Crystal record: MgNb3Ir2NiIn2 (Amm2)

MgNb3Ir2NiIn2 was built from MgZr3Ir2NiAl2 (Amm2) by replacing Al by Ga, then replacing Ga by In, then replacing Zr by Nb.

Structure relaxed by r2SCAN in our DFT code. Relaxed separately: the hybrid HSE06 (our DFT code), PBEsol (our DFT code) and the machine-learned potential SevenNet-0.

Computing times, on virtual CPUs of a shared AMD EPYC server
Method | k-points | One run
r2SCAN (our DFT code) | 9×5×5 | 90 s on 1 CPU
PBEsol (our DFT code) | 9×5×5 | 65 s on 1 CPU
mBEEF (VASP) | 9×5×5 | not given
r2SCAN+rVV10 (our DFT code) | 9×5×5 | 55 s on 1 CPU
HSE06 (our DFT code) | 9×5×5 | 89 s on 6 CPUs
HSE12s (our DFT code) | 9×5×5 | 2.1 min on 6 CPUs
SevenNet-0 | n/a | under 1 s on 1 CPU
One run is the wall time to compute the 9-atom cell from scratch, at fixed geometry with those k-points, plus any analysis of its bands, orbitals and charges, which differs between methods.

The properties listed below are for a state with no moment on Ni. HSE06 tends to make a metal's bands too wide and its moments too large, so a GGA is often nearer to measurement. The density of states is a broadened average over interpolated bands, and can be 20% or more from the value at the Fermi level itself.

The crystal is orthorhombic (Amm2). Its primitive cell in JSON:
{"lattice_angstrom": [[2.9744, 0.0, 0.0], [0.0, 6.5678, 3.8284], [0.0, -6.5678, 3.8284]], "species": ["Mg", "In", "In", "Ni", "Nb", "Nb", "Nb", "Ir", "Ir"], "fractional": [[0.0, 0.028, 0.028], [0.0, 0.7518, 0.4817], [0.0, 0.4817, 0.7518], [0.5, 0.7641, 0.7641], [0.5, 0.3654, 0.3654], [0.5, 0.1362, 0.7543], [0.5, 0.7543, 0.1362], [0.0, 0.4152, 0.084], [0.0, 0.084, 0.4152]]}

Property | r2SCAN | HSE06 | PBEsol | SevenNet-0
Formation energy (eV/atom) | −0.296 | −0.337 | −0.250 | −0.240
Volume per atom (Å³) | 16.62 | 16.45 | 16.31 | 17.02
Bulk modulus (GPa) | 180 | n/a | 183 | 174
Density of states at E_F (states/eV per atom) | 0.47 | 0.35 | 0.52 | n/a
Shear modulus (GPa) | 75 | n/a | 77 | 32
Debye temperature from elasticity (K) | 344 | n/a | 347 | 230

It has no band gap in r2SCAN. It has none in HSE06 or HSE12s either.

At 0 K, PBEsol finds no imaginary vibration at the zone centre.